Relaxed structures: Al6PAs3Sb2

A uniaxial stress strained Al6PAs3Sb2 along [010]. Positive strain is tensile. Indices refer to the conventional cell of the ordered crystal (Pmm2). On the tetragonal axes of the simpler crystal in which P and As aren't told apart, [010] is of the type <100>. The atoms and the rest of the lattice relaxed, so that the only stress is the imposed one.

Al6PAs3Sb2 (Pmm2), -2.4% uniaxial strain along [010], relaxed in LDA (VASP):
{"group": "Pmm2", "cell": {"a": 3.991, "b": 4.091, "c": 17.449}, "sites": [["Al", "1b", 0, 0.5, 0.2316], ["Al", "1b", 0, 0.5, 0.6052], ["Al", "1b", 0, 0.5, 0.9124], ["Al", "1c", 0.5, 0, 0.0716], ["Al", "1c", 0.5, 0, 0.4185], ["Al", "1c", 0.5, 0, 0.7646], ["As", "1a", 0, 0, 0.6837], ["As", "1a", 0, 0, 0.9907], ["As", "1d", 0.5, 0.5, 0.1503], ["P", "1d", 0.5, 0.5, 0.8373], ["Sb", "1a", 0, 0, 0.3238], ["Sb", "1d", 0.5, 0.5, 0.5103]]}

Al6PAs3Sb2 (Pmm2), -1.2% uniaxial strain along [010], relaxed in LDA (VASP):
{"group": "Pmm2", "cell": {"a": 4.04, "b": 4.09, "c": 17.346}, "sites": [["Al", "1b", 0, 0.5, 0.2311], ["Al", "1b", 0, 0.5, 0.6051], ["Al", "1b", 0, 0.5, 0.9121], ["Al", "1c", 0.5, 0, 0.0712], ["Al", "1c", 0.5, 0, 0.4181], ["Al", "1c", 0.5, 0, 0.7645], ["As", "1a", 0, 0, 0.6843], ["As", "1a", 0, 0, 0.9909], ["As", "1d", 0.5, 0.5, 0.1504], ["P", "1d", 0.5, 0.5, 0.8376], ["Sb", "1a", 0, 0, 0.324], ["Sb", "1d", 0.5, 0.5, 0.5108]]}

Al6PAs3Sb2 (Pmm2), +1.2% uniaxial strain along [010], relaxed in LDA (VASP):
{"group": "Pmm2", "cell": {"a": 4.088, "b": 4.138, "c": 17.13}, "sites": [["Al", "1b", 0, 0.5, 0.2357], ["Al", "1b", 0, 0.5, 0.5826], ["Al", "1b", 0, 0.5, 0.9298], ["Al", "1c", 0.5, 0, 0.0886], ["Al", "1c", 0.5, 0, 0.3951], ["Al", "1c", 0.5, 0, 0.77], ["As", "1a", 0, 0, 0.0087], ["As", "1a", 0, 0, 0.3146], ["As", "1d", 0.5, 0.5, 0.8494], ["P", "1d", 0.5, 0.5, 0.1617], ["Sb", "1a", 0, 0, 0.6755], ["Sb", "1d", 0.5, 0.5, 0.4883]]}

Al6PAs3Sb2 (Pmm2), +2.4% uniaxial strain along [010], relaxed in LDA (VASP):
{"group": "Pmm2", "cell": {"a": 4.087, "b": 4.187, "c": 17.017}, "sites": [["Al", "1b", 0, 0.5, 0.2358], ["Al", "1b", 0, 0.5, 0.583], ["Al", "1b", 0, 0.5, 0.9303], ["Al", "1c", 0.5, 0, 0.089], ["Al", "1c", 0.5, 0, 0.3952], ["Al", "1c", 0.5, 0, 0.7705], ["As", "1a", 0, 0, 0.0085], ["As", "1a", 0, 0, 0.314], ["As", "1d", 0.5, 0.5, 0.8493], ["P", "1d", 0.5, 0.5, 0.1613], ["Sb", "1a", 0, 0, 0.6753], ["Sb", "1d", 0.5, 0.5, 0.4878]]}

Al6PAs3Sb2 (Pmm2), +2.4% uniaxial strain along [010], other dimensions held, relaxed in LDA (VASP):
{"group": "Pmm2", "cell": {"a": 4.089, "b": 4.187, "c": 17.24}, "sites": [["Al", "1b", 0, 0.5, 0.2361], ["Al", "1b", 0, 0.5, 0.5829], ["Al", "1b", 0, 0.5, 0.93], ["Al", "1c", 0.5, 0, 0.0888], ["Al", "1c", 0.5, 0, 0.3956], ["Al", "1c", 0.5, 0, 0.7701], ["As", "1a", 0, 0, 0.0083], ["As", "1a", 0, 0, 0.3144], ["As", "1d", 0.5, 0.5, 0.849], ["P", "1d", 0.5, 0.5, 0.1614], ["Sb", "1a", 0, 0, 0.6752], ["Sb", "1d", 0.5, 0.5, 0.4881]]}
